Relaxed structures: Au3Ag4In5

Biaxial strain was applied to Au3Ag4In5 in the (0001) plane. Positive strain is tensile. Indices refer to the conventional cell of the ordered crystal (P3m1). The atoms and the rest of the lattice relaxed, so that the only stress is the imposed one.

Au3Ag4In5 (P3m1), -1% biaxial strain in the (0001) plane, relaxed in PBE+D3(BJ) (VASP):
{"group": "P3m1", "cell": {"a": 3.055, "c": 29.738}, "sites": [["Ag", "1a", 0, 0, 0.0004], ["Ag", "1a", 0, 0, 0.1516], ["Ag", "1a", 0, 0, 0.3111], ["Ag", "1c", "2/3", "1/3", 0.9258], ["Au", "1a", 0, 0, 0.8507], ["Au", "1b", "1/3", "2/3", 0.0759], ["Au", "1b", "1/3", "2/3", 0.7745], ["In", "1a", 0, 0, 0.4942], ["In", "1a", 0, 0, 0.6947], ["In", "1b", "1/3", "2/3", 0.3947], ["In", "1c", "2/3", "1/3", 0.2307], ["In", "1c", "2/3", "1/3", 0.5958]]}

Au3Ag4In5 (P3m1), -0.5% biaxial strain in the (0001) plane, relaxed in PBE+D3(BJ) (VASP):
{"group": "P3m1", "cell": {"a": 3.071, "c": 29.617}, "sites": [["Ag", "1a", 0, 0, 0.0004], ["Ag", "1a", 0, 0, 0.1516], ["Ag", "1a", 0, 0, 0.311], ["Ag", "1c", "2/3", "1/3", 0.9257], ["Au", "1a", 0, 0, 0.8507], ["Au", "1b", "1/3", "2/3", 0.0758], ["Au", "1b", "1/3", "2/3", 0.7746], ["In", "1a", 0, 0, 0.494], ["In", "1a", 0, 0, 0.695], ["In", "1b", "1/3", "2/3", 0.3946], ["In", "1c", "2/3", "1/3", 0.2306], ["In", "1c", "2/3", "1/3", 0.596]]}

Au3Ag4In5 (P3m1), +0.5% biaxial strain in the (0001) plane, relaxed in PBE+D3(BJ) (VASP):
{"group": "P3m1", "cell": {"a": 3.102, "c": 29.305}, "sites": [["Ag", "1a", 0, 0, 0.0002], ["Ag", "1a", 0, 0, 0.1517], ["Ag", "1a", 0, 0, 0.3114], ["Ag", "1c", "2/3", "1/3", 0.9253], ["Au", "1a", 0, 0, 0.8502], ["Au", "1b", "1/3", "2/3", 0.0757], ["Au", "1b", "1/3", "2/3", 0.7742], ["In", "1a", 0, 0, 0.4941], ["In", "1a", 0, 0, 0.6949], ["In", "1b", "1/3", "2/3", 0.395], ["In", "1c", "2/3", "1/3", 0.2308], ["In", "1c", "2/3", "1/3", 0.5964]]}

Au3Ag4In5 (P3m1), +1% biaxial strain in the (0001) plane, relaxed in PBE+D3(BJ) (VASP):
{"group": "P3m1", "cell": {"a": 3.117, "c": 29.115}, "sites": [["Ag", "1a", 0, 0, 0.0001], ["Ag", "1a", 0, 0, 0.1518], ["Ag", "1a", 0, 0, 0.3119], ["Ag", "1c", "2/3", "1/3", 0.925], ["Au", "1a", 0, 0, 0.8498], ["Au", "1b", "1/3", "2/3", 0.0758], ["Au", "1b", "1/3", "2/3", 0.7737], ["In", "1a", 0, 0, 0.4944], ["In", "1a", 0, 0, 0.6946], ["In", "1b", "1/3", "2/3", 0.3953], ["In", "1c", "2/3", "1/3", 0.2311], ["In", "1c", "2/3", "1/3", 0.5966]]}

Au3Ag4In5 (P3m1), +1% biaxial strain in the (0001) plane, other dimensions held, relaxed in PBE+D3(BJ) (VASP):
{"group": "P3m1", "cell": {"a": 3.117, "c": 29.496}, "sites": [["Ag", "1a", 0, 0, 0.0002], ["Ag", "1a", 0, 0, 0.1509], ["Ag", "1a", 0, 0, 0.3102], ["Ag", "1c", "2/3", "1/3", 0.9257], ["Au", "1a", 0, 0, 0.851], ["Au", "1b", "1/3", "2/3", 0.0754], ["Au", "1b", "1/3", "2/3", 0.7755], ["In", "1a", 0, 0, 0.4938], ["In", "1a", 0, 0, 0.6966], ["In", "1b", "1/3", "2/3", 0.3937], ["In", "1c", "2/3", "1/3", 0.2298], ["In", "1c", "2/3", "1/3", 0.5973]]}
